Na2AlVO4 (P2/m)

This crystal was modelled from Na2TlFeO4 (P2/m) by replacing Tl by Al, then replacing Fe by V.

We optimised the atoms and lattice with plane-wave r2SCAN in VASP, keeping the symmetry. For comparison we relaxed it with PBEsol (VASP) and the machine-learned potential MACE-MPA-0.

Computing times, on virtual CPUs of a shared AMD EPYC server
Method | k-points | One run
r2SCAN (VASP) | 6×6×6 | 12 min on 16 CPUs
PBEsol (VASP) | 6×6×6 | 2.5 min on 8 CPUs
HSE06 (VASP) | 4×4×4 | 2.2 h on 16 CPUs
MACE-MPA-0 | n/a | under 1 s on 1 CPU
One run is the wall time to compute the 16-atom cell from scratch, at fixed geometry with those k-points, plus any analysis of its bands, orbitals and charges, which differs between methods.

r2SCAN often misses the gap of magnetic compounds like this one. The density of states is a broadened average over interpolated bands, and can be 20% or more from the value at the Fermi level itself. Bulk Na2AlVO4 was computed with one antiparallel order, which can lower its symmetry. At its relaxed geometry under PBEsol, the parallel order ends about 110 meV per magnetic atom lower, so the moment, gap and stability given are not the ground state's.

Monoclinic, P2/m (No. 10), with a = 5.146 Å, b = 2.905 Å, c = 5.553 Å, β = 107.7°
O 2m (0.219, 0, 0.692), 2n (0.254, 1/2, 0.301)
Na 1a (0, 0, 0), 1e (1/2, 1/2, 0)
V 1g (1/2, 0, 1/2)
Al 1f (0, 1/2, 1/2)

Property | Method and value
Formation energy (eV/atom) | r2SCAN gives −2.600, PBEsol gives −2.349
Volume per atom (Å³) | r2SCAN gives 9.89, PBEsol gives 9.89, MACE-MPA-0 gives 10.55
Bulk modulus (GPa) | MACE-MPA-0 gives 121
Density of states within 0.4 eV of E_F (states/eV per atom) | r2SCAN gives 0.36, PBEsol gives 0.46

It has no band gap in r2SCAN, and the states at the Fermi level are mainly V d. PBEsol+DMFT in the program w2dynamics has no result, as its self-consistent loop didn't settle.

At 0 K, MACE-MPA-0 finds no imaginary vibration at the zone centre.